Relaxed structures: MnNiO3

Biaxial strain was applied to MnNiO3 in the (0001) plane. Positive strain is tensile. The atoms and the rest of the lattice relaxed, so that the only stress is the imposed one.

MnNiO3 (R-3), spin-polarized, relaxed in PBEsol (GPAW):
{"group": "R-3", "cell": {"a": 4.854, "c": 13.375}, "sites": [["Mn", "6c", 0, 0, 0.1531], ["Ni", "6c", 0, 0, 0.3534], ["O", "18f", 0.0126, 0.6994, 0.7536]]}

MnNiO3 (R-3), -0.8% biaxial strain in the (0001) plane, spin-polarized, relaxed in PBEsol (GPAW):
{"group": "R-3", "cell": {"a": 4.813, "c": 13.485}, "sites": [["Mn", "6c", 0, 0, 0.1534], ["Ni", "6c", 0, 0, 0.3526], ["O", "18f", 0.0123, 0.3136, 0.7536]]}

MnNiO3 (R-3), +0.8% biaxial strain in the (0001) plane, spin-polarized, relaxed in PBEsol (GPAW):
{"group": "R-3", "cell": {"a": 4.89, "c": 13.278}, "sites": [["Mn", "6c", 0, 0, 0.153], ["Ni", "6c", 0, 0, 0.3541], ["O", "18f", 0.0129, 0.7001, 0.7535]]}

MnNiO3 (R-3), +1.6% biaxial strain in the (0001) plane, spin-polarized, relaxed in PBEsol (GPAW):
{"group": "R-3", "cell": {"a": 4.929, "c": 13.176}, "sites": [["Mn", "6c", 0, 0, 0.1528], ["Ni", "6c", 0, 0, 0.3549], ["O", "18f", 0.0132, 0.3124, 0.7535]]}

MnNiO3 (R-3), +1.6% biaxial strain in the (0001) plane, other dimensions held, spin-polarized, relaxed in PBEsol (GPAW):
{"group": "R-3", "cell": {"a": 4.929, "c": 13.378}, "sites": [["Mn", "6c", 0, 0, 0.1534], ["Ni", "6c", 0, 0, 0.3545], ["O", "18f", 0.0135, 0.3126, 0.7538]]}
